Relaxed structures: NaCoO2

Films of NaCoO2 with (11-20) faces were cut to different thicknesses. Each has the bulk's composition, and bare surfaces. The in-plane lattice was held at the bulk's, and all atoms relaxed.

The (11-20) surface of NaCoO2 (R-3m), 4.3 Å film, relaxed in PBEsol (GPAW):
12
Lattice="5.3992 -0.0024 0 -1.5537 4.7736 0 0 0 15.8905" pbc="T T F"
Na -0.777 2.387 6.172
O 1.364 1.186 6.57
O 2.481 3.585 6.57
Co 2.7 -0.001 6.757
Na 0 0 7.945
O 3.457 1.268 7.945
Co 1.923 2.386 7.945
O 0.388 3.504 7.945
Co 2.7 -0.001 9.134
O 1.364 1.186 9.321
O 2.481 3.585 9.321
Na -0.777 2.387 9.719

The (11-20) surface of NaCoO2 (R-3m), 5.8 Å film, relaxed in PBEsol (GPAW):
16
Lattice="5.3992 -0.0024 0 -1.5537 4.7736 0 0 0 17.3358" pbc="T T F"
Na -0.777 2.387 6.176
O 1.341 1.204 6.55
O 2.505 3.567 6.55
Co 2.7 -0.001 6.702
Na 0 0 7.885
O 3.37 1.188 7.931
Co 1.923 2.386 7.9
O 0.475 3.584 7.931
Co 2.7 -0.001 9.435
O 1.252 1.197 9.405
O 2.593 3.574 9.405
Na -0.777 2.387 9.451
Co 1.923 2.386 10.634
O 3.282 1.18 10.786
O 0.564 3.591 10.786
Na 0 0 11.159

The (11-20) surface of NaCoO2 (R-3m), 7.2 Å film, relaxed in PBEsol (GPAW):
20
Lattice="5.3992 -0.0024 0 -1.5537 4.7736 0 0 0 18.7811" pbc="T T F"
Na -0.777 2.387 6.163
O 1.34 1.212 6.545
O 2.505 3.559 6.545
Co 2.7 -0.001 6.672
Na 0 0 7.877
Co 1.923 2.386 7.909
O 3.355 1.156 7.957
O 0.49 3.615 7.957
Co 2.7 -0.001 9.391
O 1.267 1.268 9.391
Na -0.777 2.387 9.391
O 2.579 3.503 9.391
O 3.355 1.156 10.824
O 0.49 3.615 10.824
Na 0 0 10.904
Co 1.923 2.386 10.872
Co 2.7 -0.001 12.109
O 1.34 1.212 12.236
O 2.505 3.559 12.236
Na -0.777 2.387 12.618

The (11-20) surface of NaCoO2 (R-3m), 8.7 Å film, relaxed in PBEsol (GPAW):
24
Lattice="5.3992 -0.0024 0 -1.5537 4.7736 0 0 0 20.2263" pbc="T T F"
Na -0.777 2.387 6.16
O 1.34 1.215 6.544
O 2.505 3.557 6.544
Co 2.7 -0.001 6.675
Na 0 0 7.865
Co 1.923 2.386 7.904
O 3.359 1.156 7.95
O 0.486 3.616 7.95
Co 2.7 -0.001 9.403
O 1.269 1.277 9.4
Na -0.777 2.387 9.38
O 2.576 3.494 9.4
Na 0 0 10.846
O 3.353 1.107 10.827
Co 1.923 2.386 10.824
O 0.492 3.664 10.827
Co 2.7 -0.001 12.322
O 1.263 1.229 12.276
O 2.582 3.542 12.276
Na -0.777 2.387 12.361
Co 1.923 2.386 13.552
O 3.282 1.17 13.682
O 0.564 3.601 13.682
Na 0 0 14.066
